Relaxed structures: La2O3

Films of La2O3 with (0001) faces were cut to different thicknesses. Each has the bulk's composition, and bare surfaces. The in-plane lattice was held at the bulk's, and all atoms relaxed.

The (0001) surface of La2O3 (P-3m1), 5.9 Å film, relaxed in LDA (GPAW):
5
Lattice="3.887 0 0 -1.9435 3.3663 0 0 0 17.2047" pbc="T T F"
O 1.944 1.122 6.569
La 0 2.244 7.158
O 0 0 8.602
La 1.944 1.122 10.047
O 0 2.244 10.635
